Orthorhombic W3MnB4 from first principles

This crystal was modelled from W3CrB4 (Imm2) by replacing Cr by Mn.

PBEsol: plane-wave DFT (VASP), gave the structure
PET-OMat-S: machine-learned potential, relaxed for itself
r2SCAN: meta-GGA DFT (VASP), at the PBEsol geometry
HLE17: meta-GGA DFT (VASP), at the PBEsol geometry

Computing times, on virtual CPUs of a shared Intel Xeon server
Method | k-points | One run
PBEsol (VASP) | 12×12×12 | 2.5 min on 16 CPUs
r2SCAN (VASP) | 12×12×12 | 9.8 min on 8 CPUs
HLE17 (VASP) | 12×12×12 | 12 min on 8 CPUs
PET-OMat-S | n/a | under 1 s on 1 CPU
One run is the wall time to compute the 8-atom cell from scratch, at fixed geometry with those k-points, plus any analysis of its bands, orbitals and charges, which differs between methods.

The formation energy's elemental references include antiferromagnetic fcc Mn. HLE17 is the meta-GGA TPSS with its exchange raised by a quarter and its correlation halved, for band gaps. The density of states is a broadened average over interpolated bands, and can be 20% or more from the value at the Fermi level itself. The spins were started parallel, and another order may lie lower.

The crystal is orthorhombic (Imm2). Its primitive cell in POSCAR format:
W3MnB4
1.0
3.0753 0 0
0 0 -3.0897
-1.5376 8.2451 1.5449
B Mn W
4 1 3
Direct
0.4559 0.4559 0.9119
0.1529 0.1529 0.3059
0.8911 0.3911 0.7822
0.2138 0.7138 0.4277
0.7453 0.2453 0.4906
0.0005 0.0005 0.001
0.6075 0.6075 0.2149
0.3511 0.8511 0.7022

Formation energy (eV/atom): PBEsol gives −0.451, PET-OMat-S gives −0.382
Spin moment per atom (μB): PBEsol gives 0.22, r2SCAN gives 0.28, HLE17 gives 0.34
Volume per atom (Å³): PBEsol gives 9.79, PET-OMat-S gives 10.03
Bulk modulus (GPa): PET-OMat-S gives 300
Density of states at E_F (states/eV per atom): PBEsol gives 0.35, r2SCAN gives 0.32, HLE17 gives 0.34

It has no band gap in PBEsol, and the states at the Fermi level are mainly W d and Mn d.

At 0 K, PET-OMat-S finds no imaginary vibration in a supercell of 32 atoms.